Relaxed structures: ThPtIn

Films of ThPtIn with (10-10) faces were cut to different thicknesses. Each has the bulk's composition, and bare surfaces. The in-plane lattice was held at the bulk's, and all atoms relaxed.

ThPtIn (P-62m), relaxed in PBEsol:
{"group": "P-62m", "cell": {"a": 7.51, "c": 4.167}, "sites": [["In", "3g", 0, 0.7522, 0.5], ["Pt", "1a", 0, 0, 0], ["Pt", "2d", "1/3", "2/3", 0.5], ["Th", "3f", 0, 0.4134, 0]]}

The (10-10) surface of ThPtIn (P-62m), 6.5 Å film, relaxed in r2SCAN:
9
Lattice="7.5938 0 0 0 4.1957 0 0 0 18.3774" pbc="T T F"
Th 2.112 0 6.666
In 4.761 2.098 7.22
Pt 0.081 2.098 7.26
Pt 3.811 0 9.189
Th 6.796 0 9.189
In 2.062 2.098 9.189
Pt 0.081 2.098 11.117
In 4.761 2.098 11.157
Th 2.112 0 11.712

The (10-10) surface of ThPtIn (P-62m), 6.5 Å film, relaxed in PBEsol:
9
Lattice="7.5097 0 0 0 4.1669 0 0 0 18.3774" pbc="T T F"
Th 2.061 0 6.69
Pt 0.082 2.083 7.261
In 4.712 2.083 7.273
Pt 3.789 0 9.189
Th 6.75 0 9.189
In 2.035 2.083 9.189
Pt 0.082 2.083 11.117
In 4.712 2.083 11.104
Th 2.061 0 11.687

The (10-10) surface of ThPtIn (P-62m), 13.0 Å film, relaxed in r2SCAN:
18
Lattice="7.5938 0 0 0 4.1957 0 0 0 24.8811" pbc="T T F"
Th 2.158 0 6.66
Pt 0.137 2.098 7.224
In 4.792 2.098 7.17
Pt 3.804 0 9.075
Th 6.863 0 9.096
In 1.969 2.098 9.293
In 4.701 2.098 10.739
Pt 7.544 2.098 11.335
Th 2.204 0 11.922
Th 6 0 12.959
Pt 3.747 2.098 13.546
In 0.904 2.098 14.142
In 5.766 2.098 15.588
Pt 0.007 0 15.806
Th 3.066 0 15.785
In 0.995 2.098 17.711
Pt 3.934 2.098 17.657
Th 5.955 0 18.221

The (10-10) surface of ThPtIn (P-62m), 13.0 Å film, relaxed in PBEsol:
18
Lattice="7.5097 0 0 0 4.1669 0 0 0 24.8811" pbc="T T F"
Th 2.105 0 6.717
In 4.727 2.083 7.248
Pt 0.127 2.083 7.267
Pt 3.765 0 9.123
Th 6.797 0 9.141
In 1.945 2.083 9.323
In 4.663 2.083 10.765
Pt 7.473 2.083 11.355
Th 2.19 0 11.923
Th 5.945 0 12.958
Pt 3.719 2.083 13.526
In 0.908 2.083 14.116
In 5.7 2.083 15.558
Th 3.042 0 15.74
Pt 0.011 0 15.758
In 0.973 2.083 17.633
Pt 3.882 2.083 17.614
Th 5.86 0 18.164

The (10-10) surface of ThPtIn (P-62m), 19.5 Å film, relaxed in r2SCAN:
27
Lattice="7.5938 0 0 0 4.1957 0 0 0 31.3848" pbc="T T F"
Th 2.161 0 6.611
In 4.795 2.098 7.136
Pt 0.139 2.098 7.182
Pt 3.808 0 9.049
Th 6.867 0 9.057
In 1.972 2.098 9.244
In 4.719 2.098 10.71
Pt 7.561 2.098 11.315
Th 2.224 0 11.856
Th 6.003 0 12.949
Pt 3.779 2.098 13.513
In 0.915 2.098 14.071
Th 3.131 0 15.692
Pt 7.582 0 15.692
In 5.712 2.098 15.692
In 0.915 2.098 17.314
Pt 3.779 2.098 17.872
Th 6.003 0 18.435
Th 2.224 0 19.529
Pt 7.561 2.098 20.07
In 4.719 2.098 20.674
In 1.972 2.098 22.141
Pt 3.808 0 22.336
Th 6.867 0 22.328
Pt 0.139 2.098 24.203
In 4.795 2.098 24.249
Th 2.161 0 24.774

The (10-10) surface of ThPtIn (P-62m), 19.5 Å film, relaxed in PBEsol:
27
Lattice="7.5097 0 0 0 4.1669 0 0 0 31.3848" pbc="T T F"
Th 2.106 0 6.706
Pt 0.128 2.083 7.263
In 4.728 2.083 7.253
Pt 3.767 0 9.131
Th 6.799 0 9.139
In 1.945 2.083 9.313
In 4.676 2.083 10.77
Pt 7.484 2.083 11.368
Th 2.207 0 11.896
Th 5.942 0 12.981
Pt 3.744 2.083 13.536
In 0.915 2.083 14.083
Th 3.102 0 15.692
Pt 7.502 0 15.692
In 5.649 2.083 15.692
In 0.915 2.083 17.302
Pt 3.744 2.083 17.849
Th 5.942 0 18.404
Th 2.207 0 19.489
Pt 7.484 2.083 20.017
In 4.676 2.083 20.615
In 1.945 2.083 22.072
Th 6.799 0 22.246
Pt 3.767 0 22.254
Pt 0.128 2.083 24.122
In 4.728 2.083 24.131
Th 2.106 0 24.679
